Relaxed structures: NaNbO3

The crystal structure of NaNbO3 was changed from Pm-3m to P4/mbm, R3c or Cmcm. The composition was held, and the atoms and the lattice relaxed within each structure's symmetry.

NaNbO3 (P4/mbm), unstable to distortion according to a learned potential, relaxed in r2SCAN (VASP):
{"group": "P4/mbm", "cell": {"a": 5.474, "c": 3.959}, "sites": [["Na", "2c", 0, 0.5, 0.5], ["Nb", "2a", 0, 0, 0], ["O", "2b", 0, 0, 0.5], ["O", "4g", 0.196, 0.304, 0]]}

NaNbO3 (Cmcm), unstable to distortion according to a learned potential, relaxed in r2SCAN (VASP):
{"group": "Cmcm", "cell": {"a": 7.714, "b": 7.802, "c": 7.815}, "sites": [["Na", "4c", 0, 0.0057, 0.75], ["Na", "4c", 0, 0.4871, 0.25], ["Nb", "8d", 0.25, 0.25, 0], ["O", "8e", 0.2047, 0, 0], ["O", "8f", 0, 0.2932, 0.5408], ["O", "8g", 0.2082, 0.2569, 0.25]]}
